Relaxed structures: Mg2PbHg4Te7

In Mg2PbHg4Te7, every Te atom was replaced by S or Se. Each began in the structure of Mg2PbHg4Te7, and the atoms and the lattice relaxed within its symmetry.

Mg2PbHg4S7 (R3m), unstable to distortion according to a learned potential, relaxed in PBEsol (VASP):
{"group": "R3m", "cell": {"a": 4.141, "c": 72.77}, "sites": [["Hg", "3a", 0, 0, 0.1433], ["Hg", "3a", 0, 0, 0.4295], ["Hg", "3a", 0, 0, 0.5658], ["Hg", "3a", 0, 0, 0.716], ["Mg", "3a", 0, 0, 0.0043], ["Mg", "3a", 0, 0, 0.854], ["Pb", "3a", 0, 0, 0.2867], ["S", "3a", 0, 0, 0.0382], ["S", "3a", 0, 0, 0.1788], ["S", "3a", 0, 0, 0.3279], ["S", "3a", 0, 0, 0.4649], ["S", "3a", 0, 0, 0.6012], ["S", "3a", 0, 0, 0.7514], ["S", "3a", 0, 0, 0.888]]}

Mg2PbHg4S7 (R3m), unstable to distortion according to a learned potential, relaxed in r2SCAN (VASP):
{"group": "R3m", "cell": {"a": 4.161, "c": 73.472}, "sites": [["Hg", "3a", 0, 0, 0.1434], ["Hg", "3a", 0, 0, 0.4295], ["Hg", "3a", 0, 0, 0.5657], ["Hg", "3a", 0, 0, 0.716], ["Mg", "3a", 0, 0, 0.0044], ["Mg", "3a", 0, 0, 0.8541], ["Pb", "3a", 0, 0, 0.2867], ["S", "3a", 0, 0, 0.038], ["S", "3a", 0, 0, 0.1789], ["S", "3a", 0, 0, 0.3282], ["S", "3a", 0, 0, 0.4649], ["S", "3a", 0, 0, 0.6011], ["S", "3a", 0, 0, 0.7514], ["S", "3a", 0, 0, 0.8877]]}

Mg2PbHg4Se7 (R3m), unstable to distortion according to a learned potential, relaxed in PBEsol (VASP):
{"group": "R3m", "cell": {"a": 4.329, "c": 76.049}, "sites": [["Hg", "3a", 0, 0, 0.1431], ["Hg", "3a", 0, 0, 0.4295], ["Hg", "3a", 0, 0, 0.5661], ["Hg", "3a", 0, 0, 0.7161], ["Mg", "3a", 0, 0, 0.0041], ["Mg", "3a", 0, 0, 0.8541], ["Pb", "3a", 0, 0, 0.2867], ["Se", "3a", 0, 0, 0.0382], ["Se", "3a", 0, 0, 0.1785], ["Se", "3a", 0, 0, 0.3274], ["Se", "3a", 0, 0, 0.4647], ["Se", "3a", 0, 0, 0.6015], ["Se", "3a", 0, 0, 0.7514], ["Se", "3a", 0, 0, 0.8883]]}

Mg2PbHg4Se7 (R3m), unstable to distortion according to a learned potential, relaxed in r2SCAN (VASP):
{"group": "R3m", "cell": {"a": 4.348, "c": 76.703}, "sites": [["Hg", "3a", 0, 0, 0.1432], ["Hg", "3a", 0, 0, 0.4295], ["Hg", "3a", 0, 0, 0.566], ["Hg", "3a", 0, 0, 0.7161], ["Mg", "3a", 0, 0, 0.0042], ["Mg", "3a", 0, 0, 0.8541], ["Pb", "3a", 0, 0, 0.2867], ["Se", "3a", 0, 0, 0.038], ["Se", "3a", 0, 0, 0.1787], ["Se", "3a", 0, 0, 0.3278], ["Se", "3a", 0, 0, 0.4648], ["Se", "3a", 0, 0, 0.6014], ["Se", "3a", 0, 0, 0.7513], ["Se", "3a", 0, 0, 0.8881]]}
